Relaxed structures: TiMoTe4

In a sheet of TiMoTe4, every Ti atom was replaced by Zr or Hf. Each began in the structure of TiMoTe4, and the atoms and the in-plane lattice relaxed within its symmetry.

A sheet of TiMoTe4, relaxed in PBEsol (VASP):
6
Lattice="3.3482 0 0 0 6.2899 0 0 0 16.5954" pbc="T T F"
Te 0 4.183 6.43
Te 1.674 1.066 6.455
Mo 0 2.105 8.298
Ti 1.674 5.357 8.298
Te 1.674 1.066 10.141
Te 0 4.183 10.166

A sheet of TiMoTe4, relaxed in PBE (CP2K):
6
Lattice="3.6396 0 0 0 6.3898 0 0 0 16.5954" pbc="T T F"
Te 1.82 1.112 6.487
Te 0 4.273 6.484
Mo 0 2.129 8.298
Ti 1.82 5.345 8.298
Te 1.82 1.112 10.11
Te 0 4.273 10.113

A sheet of ZrMoTe4, relaxed in PBEsol (VASP):
6
Lattice="3.3549 0 0 0 6.4677 0 0 0 16.7079" pbc="T T F"
Te 0 4.227 6.354
Te 1.677 1.163 6.51
Mo 0 2.217 8.354
Zr 1.677 5.47 8.354
Te 1.677 1.163 10.198
Te 0 4.227 10.354

A sheet of ZrMoTe4, relaxed in PBE (CP2K) (doubtful: it relaxed to a cell whose proportions differ from the given one's by over 8%):
6
Lattice="3.7418 0 0 0 6.4817 0 0 0 16.7079" pbc="T T F"
Te 0 4.282 6.422
Te 1.871 1.198 6.561
Mo 0 2.216 8.354
Zr 1.871 5.331 8.354
Te 1.871 1.198 10.147
Te 0 4.282 10.286

A sheet of HfMoTe4, relaxed in PBEsol (VASP):
6
Lattice="3.6318 0 0 0 6.2437 0 0 0 16.7013" pbc="T T F"
Te 0 4.142 6.416
Te 1.816 1.15 6.576
Mo 0 2.145 8.351
Hf 1.816 5.101 8.351
Te 1.816 1.15 10.126
Te 0 4.142 10.285

A sheet of HfMoTe4, relaxed in PBE (CP2K):
6
Lattice="3.7253 0 0 0 6.4978 0 0 0 16.7013" pbc="T T F"
Te 1.863 1.186 6.542
Te 0 4.301 6.464
Mo 0 2.181 8.351
Hf 1.863 5.399 8.351
Te 1.863 1.186 10.159
Te 0 4.301 10.237

A sheet of HfMoTe4, held on the lattice of TiMoTe4, relaxed in PBEsol (VASP):
6
Lattice="3.3485 0 0 0 6.2891 0 0 0 16.5954" pbc="T T F"
Te 0 4.132 6.299
Te 1.674 1.117 6.439
Mo 0 2.143 8.298
Hf 1.674 5.315 8.298
Te 1.674 1.117 10.157
Te 0 4.132 10.298

A sheet of HfMoTe4, held on the lattice of TiMoTe4, relaxed in PBE (CP2K):
6
Lattice="3.6397 0 0 0 6.3899 0 0 0 16.5954" pbc="T T F"
Te 0 4.239 6.361
Te 1.82 1.157 6.481
Mo 0 2.175 8.298
Hf 1.82 5.278 8.298
Te 1.82 1.157 10.116
Te 0 4.239 10.236
